Relaxed structures: PbBi2Te4

Hydrostatic pressure was applied to PbBi2Te4. The atoms and the lattice relaxed at each pressure.

PbBi2Te4 (I-4m2), at 1.5 GPa, relaxed in PBEsol (GPAW):
{"group": "I-4m2", "cell": {"a": 6.2, "c": 12.317}, "sites": [["Bi", "2b", 0, 0, 0.5], ["Bi", "2d", 0, 0.5, 0.75], ["Pb", "2a", 0, 0, 0], ["Te", "4e", 0, 0, 0.2533], ["Te", "4f", 0, 0.5, 0.0037]]}

PbBi2Te4 (I-4m2), at 3 GPa, relaxed in PBEsol (GPAW):
{"group": "I-4m2", "cell": {"a": 6.144, "c": 12.159}, "sites": [["Bi", "2b", 0, 0, 0.5], ["Bi", "2d", 0, 0.5, 0.75], ["Pb", "2a", 0, 0, 0], ["Te", "4e", 0, 0, 0.2525], ["Te", "4f", 0, 0.5, 0.0075]]}

PbBi2Te4 (I-4m2), at 6 GPa, relaxed in PBEsol (GPAW):
{"group": "I-4m2", "cell": {"a": 6.05, "c": 11.914}, "sites": [["Bi", "2b", 0, 0, 0.5], ["Bi", "2d", 0, 0.5, 0.75], ["Pb", "2a", 0, 0, 0], ["Te", "4e", 0, 0, 0.2515], ["Te", "4f", 0, 0.5, 0.0139]]}
